Relaxed structures: Hf3S5Te

Shear strain was applied to Hf3S5Te between [11-20] and [0001]. The strain is the decrease of the right angle between them, in hundredths of a radian. Indices refer to the conventional cell of the ordered crystal (P3m1). Only the atoms relaxed in the strained cells.

Hf3S5Te (P3m1), +1.5% shear strain between [11-20] and [0001], relaxed in r2SCAN+D3(BJ) (VASP):
9
Lattice="1.8336 0.0137 3.176 1.8336 0.0137 -3.176 0.1361 18.1371 0" pbc="T T T"
S 1.824 1.39 -1.058
Te 1.87 7.65 -1.059
S 1.913 13.695 -1.059
Hf 0.048 5.711 -0.001
Hf 3.756 12.299 0
Hf 0.136 18.098 0.001
S 1.891 4.385 1.058
S 1.932 10.866 1.058
S 1.979 16.701 1.059

Hf3S5Te (P3m1), +1.5% shear strain between [11-20] and [0001], relaxed in rev-vdW-DF2 (VASP):
9
Lattice="1.8248 0.0137 3.1606 1.8248 0.0137 -3.1606 0.1355 18.0562 0" pbc="T T T"
S 1.815 1.412 -1.054
Te 1.861 7.666 -1.053
S 1.904 13.665 -1.054
Hf 0.047 5.683 0
Hf 3.738 12.245 0
Hf 0.136 18.013 0
S 1.881 4.332 1.054
S 1.923 10.783 1.053
S 1.97 16.591 1.053

Hf3S5Te (P3m1), +3% shear strain between [11-20] and [0001], relaxed in r2SCAN+D3(BJ) (VASP):
9
Lattice="1.8336 0.0275 3.176 1.8336 0.0275 -3.176 0.2722 18.1371 0" pbc="T T T"
Hf 2.104 18.124 -3.171
S 1.813 1.402 -1.053
Te 1.916 7.666 -1.067
S 1.984 13.707 -1.054
Hf 0.106 5.713 -0.009
Hf 3.837 12.326 0.004
S 1.959 4.402 1.049
S 2.022 10.88 1.062
S 2.123 16.714 1.064

Hf3S5Te (P3m1), +3% shear strain between [11-20] and [0001], relaxed in rev-vdW-DF2 (VASP):
9
Lattice="1.8248 0.0274 3.1606 1.8248 0.0274 -3.1606 0.2709 18.0562 0" pbc="T T T"
Hf 2.094 18.041 -3.157
Te 1.907 7.681 -1.059
S 1.974 13.676 -1.051
S 1.804 1.425 -1.05
Hf 0.105 5.685 -0.006
Hf 3.818 12.27 0.002
S 1.949 4.348 1.047
S 2.013 10.795 1.056
S 2.113 16.605 1.057

Hf3S5Te (P3m1), +4.5% shear strain between [11-20] and [0001], relaxed in r2SCAN+D3(BJ) (VASP):
9
Lattice="1.8336 0.0412 3.176 1.8336 0.0412 -3.176 0.4083 18.1371 0" pbc="T T T"
Hf 2.238 18.138 -3.169
S 1.801 1.415 -1.051
Te 1.961 7.681 -1.072
S 2.056 13.718 -1.05
Hf 0.163 5.716 -0.014
Hf 3.919 12.351 0.008
S 2.025 4.419 1.044
S 2.114 10.892 1.066
S 2.267 16.728 1.065

Hf3S5Te (P3m1), +4.5% shear strain between [11-20] and [0001], relaxed in rev-vdW-DF2 (VASP):
9
Lattice="1.8248 0.041 3.1606 1.8248 0.041 -3.1606 0.4064 18.0562 0" pbc="T T T"
Te 1.953 7.696 -1.063
S 1.791 1.438 -1.048
S 2.046 13.687 -1.047
Hf 0.163 5.687 -0.011
Hf 3.901 12.296 0.006
Hf 4.051 18.095 0.005
S 2.016 4.364 1.042
S 2.105 10.808 1.058
S 2.255 16.619 1.058
